Relaxed structures: MnAl

A uniaxial stress strained MnAl along [100]. Positive strain is tensile. The atoms and the rest of the lattice relaxed, so that the only stress is the imposed one.

MnAl (P4/mmm), spin-polarized, relaxed in BEEF-vdW (VASP):
{"group": "P4/mmm", "cell": {"a": 2.749, "c": 3.504}, "sites": [["Al", "1d", 0.5, 0.5, 0.5], ["Mn", "1a", 0, 0, 0]]}

MnAl (P4/mmm), spin-polarized, relaxed in HISS (our DFT code) (doubtful):
{"group": "P4/mmm", "cell": {"a": 2.846, "c": 4.043}, "sites": [["Al", "1d", 0.5, 0.5, 0.5], ["Mn", "1a", 0, 0, 0]]}

MnAl (P4/mmm), -1% uniaxial strain along [100], spin-polarized, relaxed in r2SCAN (our DFT code):
{"group": "Pmmm", "cell": {"a": 2.687, "b": 2.71, "c": 3.684}, "sites": [["Al", "1h", 0.5, 0.5, 0.5], ["Mn", "1a", 0, 0, 0]]}

MnAl (P4/mmm), -1% uniaxial strain along [100], spin-polarized, relaxed in PBEsol (our DFT code):
{"group": "Pmmm", "cell": {"a": 2.7, "b": 2.721, "c": 3.464}, "sites": [["Al", "1h", 0.5, 0.5, 0.5], ["Mn", "1a", 0, 0, 0]]}

MnAl (P4/mmm), -1% uniaxial strain along [100], spin-polarized, relaxed in BEEF-vdW (VASP):
{"group": "Pmmm", "cell": {"a": 2.722, "b": 2.744, "c": 3.534}, "sites": [["Al", "1h", 0.5, 0.5, 0.5], ["Mn", "1a", 0, 0, 0]]}

MnAl (P4/mmm), -1% uniaxial strain along [100], spin-polarized, relaxed in r2SCAN+rVV10 (our DFT code):
{"group": "Pmmm", "cell": {"a": 2.684, "b": 2.707, "c": 3.66}, "sites": [["Al", "1h", 0.5, 0.5, 0.5], ["Mn", "1a", 0, 0, 0]]}

MnAl (P4/mmm), -1% uniaxial strain along [100], spin-polarized, relaxed in HSE06 (our DFT code) (doubtful):
{"group": "Pmmm", "cell": {"a": 2.804, "b": 2.835, "c": 3.807}, "sites": [["Al", "1h", 0.5, 0.5, 0.5], ["Mn", "1a", 0, 0, 0]]}

MnAl (P4/mmm), -1% uniaxial strain along [100], spin-polarized, relaxed in HISS (our DFT code) (doubtful):
{"group": "Pmmm", "cell": {"a": 2.818, "b": 2.849, "c": 4.05}, "sites": [["Al", "1h", 0.5, 0.5, 0.5], ["Mn", "1a", 0, 0, 0]]}

MnAl (P4/mmm), -0.5% uniaxial strain along [100], spin-polarized, relaxed in r2SCAN (our DFT code):
{"group": "Pmmm", "cell": {"a": 2.701, "b": 2.713, "c": 3.669}, "sites": [["Al", "1h", 0.5, 0.5, 0.5], ["Mn", "1a", 0, 0, 0]]}

MnAl (P4/mmm), -0.5% uniaxial strain along [100], spin-polarized, relaxed in PBEsol (our DFT code):
{"group": "Pmmm", "cell": {"a": 2.714, "b": 2.725, "c": 3.448}, "sites": [["Al", "1h", 0.5, 0.5, 0.5], ["Mn", "1a", 0, 0, 0]]}

MnAl (P4/mmm), -0.5% uniaxial strain along [100], spin-polarized, relaxed in BEEF-vdW (VASP):
{"group": "Pmmm", "cell": {"a": 2.735, "b": 2.747, "c": 3.519}, "sites": [["Al", "1h", 0.5, 0.5, 0.5], ["Mn", "1a", 0, 0, 0]]}

MnAl (P4/mmm), -0.5% uniaxial strain along [100], spin-polarized, relaxed in r2SCAN+rVV10 (our DFT code):
{"group": "Pmmm", "cell": {"a": 2.697, "b": 2.709, "c": 3.645}, "sites": [["Al", "1h", 0.5, 0.5, 0.5], ["Mn", "1a", 0, 0, 0]]}

MnAl (P4/mmm), -0.5% uniaxial strain along [100], spin-polarized, relaxed in HSE06 (our DFT code) (doubtful):
{"group": "Pmmm", "cell": {"a": 2.818, "b": 2.834, "c": 3.802}, "sites": [["Al", "1h", 0.5, 0.5, 0.5], ["Mn", "1a", 0, 0, 0]]}

MnAl (P4/mmm), -0.5% uniaxial strain along [100], spin-polarized, relaxed in HISS (our DFT code) (doubtful):
{"group": "Pmmm", "cell": {"a": 2.832, "b": 2.847, "c": 4.047}, "sites": [["Al", "1h", 0.5, 0.5, 0.5], ["Mn", "1a", 0, 0, 0]]}

MnAl (P4/mmm), +0.5% uniaxial strain along [100], spin-polarized, relaxed in r2SCAN (our DFT code):
{"group": "Pmmm", "cell": {"a": 2.716, "b": 2.728, "c": 3.637}, "sites": [["Al", "1h", 0.5, 0.5, 0.5], ["Mn", "1a", 0, 0, 0]]}

MnAl (P4/mmm), +0.5% uniaxial strain along [100], spin-polarized, relaxed in PBEsol (our DFT code):
{"group": "Pmmm", "cell": {"a": 2.73, "b": 2.741, "c": 3.418}, "sites": [["Al", "1h", 0.5, 0.5, 0.5], ["Mn", "1a", 0, 0, 0]]}

MnAl (P4/mmm), +0.5% uniaxial strain along [100], spin-polarized, relaxed in BEEF-vdW (VASP):
{"group": "Pmmm", "cell": {"a": 2.752, "b": 2.763, "c": 3.489}, "sites": [["Al", "1h", 0.5, 0.5, 0.5], ["Mn", "1a", 0, 0, 0]]}

MnAl (P4/mmm), +0.5% uniaxial strain along [100], spin-polarized, relaxed in r2SCAN+rVV10 (our DFT code):
{"group": "Pmmm", "cell": {"a": 2.713, "b": 2.725, "c": 3.616}, "sites": [["Al", "1h", 0.5, 0.5, 0.5], ["Mn", "1a", 0, 0, 0]]}

MnAl (P4/mmm), +0.5% uniaxial strain along [100], spin-polarized, relaxed in HSE06 (our DFT code) (doubtful):
{"group": "Pmmm", "cell": {"a": 2.831, "b": 2.846, "c": 3.79}, "sites": [["Al", "1h", 0.5, 0.5, 0.5], ["Mn", "1a", 0, 0, 0]]}

MnAl (P4/mmm), +0.5% uniaxial strain along [100], spin-polarized, relaxed in HISS (our DFT code) (doubtful):
{"group": "Pmmm", "cell": {"a": 2.846, "b": 2.861, "c": 4.038}, "sites": [["Al", "1h", 0.5, 0.5, 0.5], ["Mn", "1a", 0, 0, 0]]}

MnAl (P4/mmm), +1% uniaxial strain along [100], spin-polarized, relaxed in r2SCAN (our DFT code):
{"group": "Pmmm", "cell": {"a": 2.718, "b": 2.742, "c": 3.621}, "sites": [["Al", "1h", 0.5, 0.5, 0.5], ["Mn", "1a", 0, 0, 0]]}

MnAl (P4/mmm), +1% uniaxial strain along [100], spin-polarized, relaxed in PBEsol (our DFT code):
{"group": "Pmmm", "cell": {"a": 2.732, "b": 2.755, "c": 3.403}, "sites": [["Al", "1h", 0.5, 0.5, 0.5], ["Mn", "1a", 0, 0, 0]]}

MnAl (P4/mmm), +1% uniaxial strain along [100], spin-polarized, relaxed in BEEF-vdW (VASP):
{"group": "Pmmm", "cell": {"a": 2.755, "b": 2.777, "c": 3.473}, "sites": [["Al", "1h", 0.5, 0.5, 0.5], ["Mn", "1a", 0, 0, 0]]}

MnAl (P4/mmm), +1% uniaxial strain along [100], spin-polarized, relaxed in LDA (GPAW):
{"group": "Pmmm", "cell": {"a": 2.737, "b": 2.753, "c": 3.247}, "sites": [["Al", "1h", 0.5, 0.5, 0.5], ["Mn", "1a", 0, 0, 0]]}

MnAl (P4/mmm), +1% uniaxial strain along [100], spin-polarized, relaxed in r2SCAN+rVV10 (our DFT code):
{"group": "Pmmm", "cell": {"a": 2.715, "b": 2.738, "c": 3.6}, "sites": [["Al", "1h", 0.5, 0.5, 0.5], ["Mn", "1a", 0, 0, 0]]}

MnAl (P4/mmm), +1% uniaxial strain along [100], spin-polarized, relaxed in HSE06 (our DFT code) (doubtful):
{"group": "Pmmm", "cell": {"a": 2.83, "b": 2.861, "c": 3.784}, "sites": [["Al", "1h", 0.5, 0.5, 0.5], ["Mn", "1a", 0, 0, 0]]}

MnAl (P4/mmm), +1% uniaxial strain along [100], spin-polarized, relaxed in HISS (our DFT code) (doubtful):
{"group": "Pmmm", "cell": {"a": 2.847, "b": 2.875, "c": 4.033}, "sites": [["Al", "1h", 0.5, 0.5, 0.5], ["Mn", "1a", 0, 0, 0]]}

MnAl (P4/mmm), +1% uniaxial strain along [100], other dimensions held, spin-polarized, relaxed in r2SCAN (our DFT code):
{"group": "Pmmm", "cell": {"a": 2.715, "b": 2.742, "c": 3.653}, "sites": [["Al", "1h", 0.5, 0.5, 0.5], ["Mn", "1a", 0, 0, 0]]}

MnAl (P4/mmm), +1% uniaxial strain along [100], other dimensions held, spin-polarized, relaxed in PBEsol (our DFT code):
{"group": "Pmmm", "cell": {"a": 2.727, "b": 2.755, "c": 3.432}, "sites": [["Al", "1h", 0.5, 0.5, 0.5], ["Mn", "1a", 0, 0, 0]]}

MnAl (P4/mmm), +1% uniaxial strain along [100], other dimensions held, spin-polarized, relaxed in BEEF-vdW (VASP):
{"group": "Pmmm", "cell": {"a": 2.749, "b": 2.777, "c": 3.504}, "sites": [["Al", "1h", 0.5, 0.5, 0.5], ["Mn", "1a", 0, 0, 0]]}

MnAl (P4/mmm), +1% uniaxial strain along [100], other dimensions held, spin-polarized, relaxed in r2SCAN+rVV10 (our DFT code):
{"group": "Pmmm", "cell": {"a": 2.711, "b": 2.738, "c": 3.63}, "sites": [["Al", "1h", 0.5, 0.5, 0.5], ["Mn", "1a", 0, 0, 0]]}

MnAl (P4/mmm), +1% uniaxial strain along [100], other dimensions held, spin-polarized, relaxed in HSE06 (our DFT code) (doubtful):
{"group": "Pmmm", "cell": {"a": 2.832, "b": 2.861, "c": 3.797}, "sites": [["Al", "1h", 0.5, 0.5, 0.5], ["Mn", "1a", 0, 0, 0]]}

MnAl (P4/mmm), +1% uniaxial strain along [100], other dimensions held, spin-polarized, relaxed in HISS (our DFT code) (doubtful):
{"group": "Pmmm", "cell": {"a": 2.847, "b": 2.875, "c": 4.043}, "sites": [["Al", "1h", 0.5, 0.5, 0.5], ["Mn", "1a", 0, 0, 0]]}
